Ca4IBr7 (Cm)

Ca4IBr7 was derived from CaBr2 (Pnnm) by replacing 12.5% of the Br by I in an ordered pattern.

r2SCAN: meta-GGA DFT (VASP), gave the structure
HSE06@PBE: hybrid DFT (GPAW), at the r2SCAN geometry
PBEsol: plane-wave DFT (VASP), relaxed for itself

Computing times, on virtual CPUs of a shared server
Method | k-points | One run
r2SCAN (VASP) | 4×4×4 | not given
PBEsol (VASP) | 4×4×4 | not given
GLLB-SC (GPAW) | 4×4×4 | 15 min on 2 CPUs
HSE06@PBE (GPAW) | 2×2×2 | 2.6 min on 4 CPUs
One run is the wall time to compute the 12-atom cell from scratch, at fixed geometry with those k-points, plus any analysis of its bands, orbitals and charges, which differs between methods.

Spin-orbit coupling is left out of the properties listed below, though the crystal holds I. The formation energy's elemental references include the Br2 molecule and the I2 molecule.

data_Ca4IBr7
_symmetry_space_group_name_H-M 'Cm'
_symmetry_Int_Tables_number 8
_cell_length_a 13.332
_cell_length_b 8.752
_cell_length_c 9.554
_cell_angle_alpha 90
_cell_angle_beta 132.68
_cell_angle_gamma 90
loop_
_atom_site_label
_atom_site_fract_x
_atom_site_fract_y
_atom_site_fract_z
Ca1 0.9845 0 0.981
Ca2 0.5068 0 0.0075
Ca3 0.0074 0.2431 0.5052
I1 0.2942 0 0.3412
Br1 0.8056 0 0.3371
Br2 0.6947 0 0.6531
Br3 0.2062 0 0.6782
Br4 0.4612 0.2503 0.1593
Br5 0.0354 0.2501 0.8364

Property | r2SCAN | HSE06@PBE | PBEsol
Band gap (eV) | 4.51 | 5.19 | 3.91
Formation energy (eV/atom) | −2.367 | n/a | −2.126
Volume per atom (Å³) | 34.15 | n/a | 32.90
Harmonic-mean electron mass (m_e) | 0.770 | n/a | 0.723

In r2SCAN the gap is direct in this ordered cell; the valence edge is mainly I p and Br p; the conduction edge is mainly Ca d. GLLB-SC in the program GPAW disagrees on the band gap, giving 7.29 eV.

At 0 K, the machine-learned potential PET-OMat-S finds no imaginary vibration at the zone centre. Its r2SCAN energy of mixing from CaBr2 and CaI2 in the Pnnm structure is +6 meV/atom.